Relaxed structures: NbSiAs

Films of NbSiAs with (100) faces were cut to different thicknesses. Each has the bulk's composition, and bare surfaces. The in-plane lattice was held at the bulk's, and all atoms relaxed.

The (100) surface of NbSiAs (P4/nmm), 3.5 Å film, relaxed in PBEsol (GPAW):
6
Lattice="3.4759 0 0 0 7.8733 0 0 0 14.7377" pbc="T T F"
Si 0 0.03 6.52
Nb 1.738 1.975 6.662
As 1.738 4.686 6.653
As 0 3.187 8.084
Nb 0 5.898 8.075
Si 1.738 7.844 8.217
